Relaxed structures: Gd2SiO5

In Gd2SiO5, one Si atom in 4 was replaced by Al, Ga or Sb. All runs used one cell of 32 atoms, in which the atoms and the lattice relaxed.

Gd2SiO5 (P21/c), spin-polarized, relaxed in r2SCAN:
{"group": "P2_1/c", "cell": {"a": 9.138, "b": 7.044, "c": 6.749, "beta": 107.43}, "sites": [["Gd", "4e", 0.0258, 0.1246, 0.2338], ["Gd", "4e", 0.3857, 0.1462, 0.0829], ["O", "4e", 0.1153, 0.6369, 0.9925], ["O", "4e", 0.1165, 0.1203, 0.9479], ["O", "4e", 0.2949, 0.0695, 0.3559], ["O", "4e", 0.3667, 0.0428, 0.745], ["O", "4e", 0.4039, 0.731, 0.5491], ["Si", "4e", 0.2979, 0.5868, 0.0389]]}

Al substituting for Si in Gd2SiO5 (P21/c), 1 in 4, spin-polarized, relaxed in PBEsol:
32
Lattice="1.9699 0.007 -6.4414 0.0391 -6.9635 0.0197 -9.1668 0.0511 -0.0835" pbc="T T T"
O 0.927 -2.524 -6.389
Si -4.514 -4.054 -6.288
O -3.548 -5.33 -6.194
O 0.846 -6.149 -6.085
Gd -3.87 -0.915 -6.044
O -0.967 -3.993 -5.451
O -4.311 -3.107 -4.97
Gd -7.379 -0.796 -4.994
O -1.943 -6.708 -4.774
Gd 1.23 -4.359 -4.699
O -5.189 -0.502 -4.27
Gd -2.331 -4.449 -3.702
O -7.015 -2.584 -3.617
Si -1.695 -0.649 -3.463
O -7.202 -5.954 -3.384
O -2.59 -1.984 -3.441
O -0.103 -0.975 -3.177
O -4.568 -4.724 -3.098
Al -5.494 -6.209 -3.049
O -0.179 -4.292 -2.856
Gd -4.825 -2.348 -2.791
O -1.988 -6.477 -2.28
Gd -8.402 -2.562 -1.778
O -5.116 -0.184 -1.66
Gd 0.242 -6.101 -1.541
O -2.82 -3.902 -1.507
O -6.171 -2.924 -1.018
O -7.987 -0.758 -0.459
Gd -3.271 -6.02 -0.446
O -3.596 -1.633 -0.292
Si -2.629 -2.91 -0.221
O -8.068 -4.411 -0.147

Al substituting for Si in Gd2SiO5 (P21/c), 1 in 4, spin-polarized, relaxed in r2SCAN:
32
Lattice="1.9877 -0.0129 -6.472 0.0283 -7.0035 -0.0052 -9.2256 0.0366 -0.0763" pbc="T T T"
O 0.923 -2.576 -6.447
O -3.606 -5.437 -6.325
Si -4.544 -4.151 -6.319
O 0.852 -6.188 -6.141
Gd -3.873 -0.915 -6.065
O -0.979 -4.019 -5.51
Gd -7.437 -0.844 -5.026
O -4.348 -3.333 -4.912
O -1.943 -6.691 -4.799
Gd 1.24 -4.394 -4.736
O -5.233 -0.547 -4.309
Gd -2.315 -4.45 -3.719
O -7.05 -2.633 -3.612
O -2.641 -1.933 -3.547
Si -1.712 -0.626 -3.49
O -7.244 -6.027 -3.417
O -0.138 -0.992 -3.199
Al -5.554 -6.323 -3.105
O -4.606 -4.827 -3.146
O -0.184 -4.315 -2.88
Gd -4.843 -2.372 -2.766
O -2.012 -6.522 -2.311
Gd -8.442 -2.595 -1.781
O -5.13 -0.229 -1.702
Gd 0.239 -6.146 -1.566
O -2.918 -3.842 -1.543
O -6.182 -2.947 -0.934
Gd -3.292 -6.054 -0.464
O -8.034 -0.784 -0.462
O -8.111 -4.449 -0.159
Si -2.657 -2.907 -0.23
O -3.582 -1.607 -0.236

Ga substituting for Si in Gd2SiO5 (P21/c), 1 in 4, spin-polarized, relaxed in PBEsol:
32
Lattice="1.9569 -0.015 -6.4568 0.0172 -6.9784 -0.0109 -9.2013 0.0221 -0.1124" pbc="T T T"
O -3.671 -5.5 -6.517
O -1.571 -1.551 -6.495
Si -4.556 -4.173 -6.4
O 0.914 -2.578 -6.417
O 0.816 -6.172 -6.117
Gd -3.888 -0.962 -6.101
O -0.998 -4.038 -5.484
Gd -7.45 -0.861 -5.052
O -4.261 -3.337 -5.012
O -2.05 -6.588 -4.764
Gd 1.202 -4.39 -4.731
O -5.264 -0.633 -4.378
Gd -2.303 -4.402 -3.666
O -7.072 -2.656 -3.663
O -2.678 -1.918 -3.546
Si -1.751 -0.598 -3.483
O -7.31 -6.036 -3.438
O -4.558 -4.768 -3.181
O -0.167 -0.982 -3.205
Ga -5.529 -6.3 -3.087
O -0.196 -4.288 -2.858
Gd -4.887 -2.429 -2.88
O -2.014 -6.471 -2.276
Gd -8.442 -2.589 -1.816
O -4.978 -0.383 -1.712
Gd 0.217 -6.121 -1.562
O -2.962 -3.76 -1.527
O -6.185 -2.943 -1.028
O -8.019 -0.794 -0.515
Gd -3.293 -6.035 -0.442
O -8.119 -4.43 -0.198
Si -2.657 -2.871 -0.186

Ga substituting for Si in Gd2SiO5 (P21/c), 1 in 4, spin-polarized, relaxed in r2SCAN:
32
Lattice="1.9753 -0.0154 -6.489 0.0205 -7.0217 -0.0102 -9.2519 0.0265 -0.1022" pbc="T T T"
O -3.675 -5.51 -6.52
O 0.911 -2.599 -6.463
Si -4.569 -4.198 -6.407
O 0.833 -6.205 -6.151
Gd -3.892 -0.947 -6.114
O -0.993 -4.046 -5.52
Gd -7.49 -0.866 -5.072
O -4.309 -3.411 -4.987
O -2.029 -6.644 -4.785
Gd 1.224 -4.41 -4.756
O -5.285 -0.623 -4.389
Gd -2.3 -4.42 -3.692
O -7.098 -2.661 -3.661
O -2.688 -1.907 -3.571
Si -1.756 -0.599 -3.499
O -7.337 -6.064 -3.448
O -4.594 -4.799 -3.2
O -0.181 -0.988 -3.224
Ga -5.568 -6.347 -3.109
O -0.192 -4.315 -2.875
Gd -4.896 -2.418 -2.851
O -2.027 -6.523 -2.299
Gd -8.48 -2.603 -1.812
O -5.034 -0.35 -1.72
Gd 0.225 -6.161 -1.57
O -2.972 -3.791 -1.532
O -6.203 -2.964 -0.979
O -8.062 -0.795 -0.51
Gd -3.301 -6.078 -0.443
O -8.14 -4.457 -0.187
Si -2.671 -2.898 -0.199
O -3.547 -1.572 -0.079

Sb substituting for Si in Gd2SiO5 (P21/c), 1 in 4, spin-polarized, relaxed in PBEsol:
32
Lattice="1.8525 0.0896 -6.4976 0.0573 -6.9497 0.1157 -9.33 0.0756 -0.3015" pbc="T T T"
O -3.77 -5.218 -6.556
Si -4.735 -3.913 -6.583
O -1.747 -1.496 -6.526
O 0.786 -2.457 -6.438
Gd -4.074 -0.827 -6.231
O 0.745 -6.08 -6.066
O -1.068 -3.922 -5.397
O -4.576 -2.854 -5.351
Gd -7.626 -0.72 -5.294
Gd 1.13 -4.248 -4.758
O -2.174 -6.554 -4.656
O -5.442 -0.367 -4.409
O -7.258 -2.495 -3.894
O -7.553 -5.887 -3.678
O -4.584 -4.628 -3.478
Gd -2.309 -4.37 -3.536
O -2.753 -1.952 -3.489
Si -1.851 -0.608 -3.509
O -0.247 -0.959 -3.248
Gd -5.042 -2.359 -3.147
Sb -5.73 -6.002 -2.817
O -0.198 -4.256 -2.779
O -2.04 -6.445 -2.17
Gd -8.549 -2.511 -1.988
O -4.905 -0.403 -1.785
Gd 0.171 -6.087 -1.473
O -2.949 -3.897 -1.397
O -6.303 -2.945 -1.343
O -8.09 -0.692 -0.692
Gd -3.247 -6.045 -0.272
O -8.195 -4.364 -0.338
Si -2.69 -2.9 -0.133

Sb substituting for Si in Gd2SiO5 (P21/c), 1 in 4, spin-polarized, relaxed in r2SCAN:
32
Lattice="1.8812 0.0781 -6.5329 0.0431 -6.9914 0.0992 -9.3545 0.0566 -0.269" pbc="T T T"
Si -4.721 -3.969 -6.574
O -1.714 -1.52 -6.564
O -3.757 -5.261 -6.522
O 0.797 -2.492 -6.499
Gd -4.042 -0.871 -6.205
O 0.754 -6.12 -6.128
O -1.059 -3.942 -5.466
O -4.559 -2.924 -5.336
Gd -7.64 -0.763 -5.307
Gd 1.146 -4.283 -4.803
O -2.133 -6.601 -4.691
O -5.445 -0.401 -4.393
O -7.262 -2.544 -3.884
O -7.57 -5.96 -3.707
Gd -2.324 -4.393 -3.6
O -2.758 -1.925 -3.536
Si -1.841 -0.601 -3.519
O -4.608 -4.718 -3.447
O -0.252 -0.97 -3.249
Gd -5.034 -2.417 -3.108
Sb -5.767 -6.088 -2.845
O -0.208 -4.287 -2.812
O -2.063 -6.49 -2.205
Gd -8.57 -2.553 -1.972
O -4.954 -0.413 -1.766
Gd 0.17 -6.125 -1.492
O -2.979 -3.87 -1.439
O -6.311 -2.998 -1.295
O -8.112 -0.729 -0.657
Gd -3.283 -6.074 -0.302
O -8.202 -4.412 -0.299
Si -2.703 -2.912 -0.157
